Relaxed structures: AlBN2

One point defect at a time was put into AlBN2: B vacancy; N vacancy (next to 1 B); N-on-Al antisite. The perfect cell has 36 atoms. Its lattice was held, and the atoms relaxed.

A neutral B vacancy in AlBN2 (P3m1), 36-atom cell, spin-polarized, relaxed in r2SCAN (VASP):
{"group": "R3m", "cell": {"a": 8.572, "c": 13.944}, "sites": [["Al", "9b", 0.1092, 0.5546, 0.0561], ["Al", "9b", 0.1103, 0.2205, 0.0582], ["Al", "9b", 0.111, 0.5555, 0.3906], ["B", "3a", 0, 0, 0.5484], ["B", "3a", 0, 0, 0.8842], ["B", "18c", 0.0015, 0.3276, 0.549], ["N", "3a", 0, 0, 0.1047], ["N", "3a", 0, 0, 0.437], ["N", "3a", 0, 0, 0.7745], ["N", "9b", 0.0611, 0.5306, 0.9247], ["N", "9b", 0.1094, 0.5547, 0.5889], ["N", "9b", 0.11, 0.22, 0.5871], ["N", "18c", 0.0003, 0.3343, 0.1074]]}

A neutral B vacancy in AlBN2 (P3m1), 36-atom cell, spin-polarized, relaxed in PBEsol (VASP) (doubtful):
{"group": "R3m", "cell": {"a": 8.549, "c": 13.995}, "sites": [["Al", "9b", 0.1084, 0.5542, 0.0544], ["Al", "9b", 0.1105, 0.221, 0.0579], ["Al", "9b", 0.1108, 0.2215, 0.7233], ["B", "3a", 0, 0, 0.5484], ["B", "3a", 0, 0, 0.8846], ["B", "18c", 0.0065, 0.3368, 0.2157], ["N", "3a", 0, 0, 0.1055], ["N", "3a", 0, 0, 0.4372], ["N", "3a", 0, 0, 0.7761], ["N", "9b", 0.0579, 0.5289, 0.9244], ["N", "9b", 0.108, 0.554, 0.5886], ["N", "9b", 0.1084, 0.2169, 0.5871], ["N", "18c", 0, 0.3343, 0.1083]]}

A neutral N vacancy (next to 1 B) in AlBN2 (P3m1), 36-atom cell, spin-polarized, relaxed in r2SCAN (VASP):
{"group": "R3m", "cell": {"a": 8.572, "c": 13.944}, "sites": [["Al", "9b", 0.1015, 0.2029, 0.0566], ["Al", "9b", 0.1096, 0.5548, 0.3883], ["Al", "9b", 0.1102, 0.5551, 0.0587], ["B", "3a", 0, 0, 0.2282], ["B", "3a", 0, 0, 0.5495], ["B", "3a", 0, 0, 0.8811], ["B", "18c", 0.0039, 0.3347, 0.8829], ["N", "3a", 0, 0, 0.4412], ["N", "3a", 0, 0, 0.772], ["N", "9b", 0.1085, 0.5542, 0.5864], ["N", "9b", 0.1101, 0.555, 0.2537], ["N", "9b", 0.1103, 0.2206, 0.2562], ["N", "18c", 0.0007, 0.3279, 0.1071]]}

A neutral N-on-Al antisite in AlBN2 (P3m1), 36-atom cell, relaxed in r2SCAN (VASP):
{"group": "R3m", "cell": {"a": 8.572, "c": 13.944}, "sites": [["Al", "3a", 0, 0, 0.5082], ["Al", "3a", 0, 0, 0.8338], ["Al", "18c", 0.0017, 0.3261, 0.1659], ["B", "9b", 0.2076, 0.1038, 0.9892], ["B", "9b", 0.2157, 0.1078, 0.3337], ["B", "9b", 0.2205, 0.441, 0.3281], ["N", "3a", 0, 0, 0.0115], ["N", "3a", 0, 0, 0.1925], ["N", "3a", 0, 0, 0.3736], ["N", "3a", 0, 0, 0.6984], ["N", "9b", 0.1885, 0.0942, 0.2226], ["N", "9b", 0.2192, 0.4385, 0.5455], ["N", "9b", 0.2203, 0.4406, 0.2199], ["N", "18c", 0.0049, 0.3338, 0.0316]]}

A neutral N-on-Al antisite in AlBN2 (P3m1), 36-atom cell, relaxed in PBEsol (VASP):
{"group": "R3m", "cell": {"a": 8.549, "c": 13.995}, "sites": [["Al", "3a", 0, 0, 0.5075], ["Al", "3a", 0, 0, 0.8332], ["Al", "18c", 0.0011, 0.3255, 0.1654], ["B", "9b", 0.2088, 0.1044, 0.9899], ["B", "9b", 0.2162, 0.1081, 0.3337], ["B", "9b", 0.2206, 0.4412, 0.3282], ["N", "3a", 0, 0, 0.0129], ["N", "3a", 0, 0, 0.1943], ["N", "3a", 0, 0, 0.3729], ["N", "3a", 0, 0, 0.6977], ["N", "9b", 0.1869, 0.0935, 0.2231], ["N", "9b", 0.2192, 0.4385, 0.5464], ["N", "9b", 0.2202, 0.4403, 0.2202], ["N", "18c", 0.0043, 0.3335, 0.0308]]}
